Relaxed structures: CaGaGe

One point defect at a time was put into CaGaGe: Ca vacancy (next to 6 Ge); Ge-on-Ga antisite; Ge vacancy. The perfect cell has 36 atoms. Its lattice was held, and the atoms relaxed.

A neutral Ca vacancy (next to 6 Ge) in CaGaGe (P63/mmc), 36-atom cell, relaxed in PBEsol (GPAW):
{"group": "P-31m", "cell": {"a": 7.31, "c": 16.866}, "sites": [["Ca", "1b", 0, 0, 0.5], ["Ca", "2c", "1/3", "2/3", 0], ["Ca", "2d", "1/3", "2/3", 0.5], ["Ca", "2e", 0, 0, 0.2468], ["Ca", "4h", "1/3", "2/3", 0.2488], ["Ga", "6k", 0, 0.3326, 0.6553], ["Ga", "6k", 0, 0.3367, 0.8507], ["Ge", "6k", 0, 0.3293, 0.1099], ["Ge", "6k", 0, 0.3337, 0.3884]]}

A neutral Ge-on-Ga antisite in CaGaGe (P63/mmc), 36-atom cell, relaxed in PBEsol (GPAW):
{"group": "P31m", "cell": {"a": 7.31, "c": 16.866}, "sites": [["Ca", "3c", 0, 0.3068, 0.2506], ["Ca", "3c", 0, 0.3272, 0.9984], ["Ca", "3c", 0, 0.3322, 0.5014], ["Ca", "3c", 0, 0.3329, 0.7497], ["Ga", "1a", 0, 0, 0.3681], ["Ga", "2b", "1/3", "2/3", 0.1614], ["Ga", "2b", "1/3", "2/3", 0.3412], ["Ga", "3c", 0, 0.6652, 0.8447], ["Ga", "3c", 0, 0.6661, 0.6546], ["Ge", "1a", 0, 0, 0.1386], ["Ge", "1a", 0, 0, 0.6125], ["Ge", "1a", 0, 0, 0.8854], ["Ge", "2b", "1/3", "2/3", 0.611], ["Ge", "2b", "1/3", "2/3", 0.8886], ["Ge", "3c", 0, 0.6568, 0.1084], ["Ge", "3c", 0, 0.6606, 0.3893]]}

A neutral Ge vacancy in CaGaGe (P63/mmc), 36-atom cell, relaxed in PBEsol (GPAW):
{"group": "P31m", "cell": {"a": 7.31, "c": 16.866}, "sites": [["Ca", "3c", 0, 0.3363, 0.9994], ["Ca", "3c", 0, 0.3367, 0.2528], ["Ca", "3c", 0, 0.3397, 0.5057], ["Ca", "3c", 0, 0.3443, 0.7442], ["Ga", "1a", 0, 0, 0.1585], ["Ga", "1a", 0, 0, 0.346], ["Ga", "2b", "1/3", "2/3", 0.1557], ["Ga", "2b", "1/3", "2/3", 0.3506], ["Ga", "3c", 0, 0.6732, 0.8443], ["Ga", "3c", 0, 0.6985, 0.6354], ["Ge", "1a", 0, 0, 0.8933], ["Ge", "2b", "1/3", "2/3", 0.6201], ["Ge", "2b", "1/3", "2/3", 0.8867], ["Ge", "3c", 0, 0.6681, 0.1134], ["Ge", "3c", 0, 0.6701, 0.3931]]}
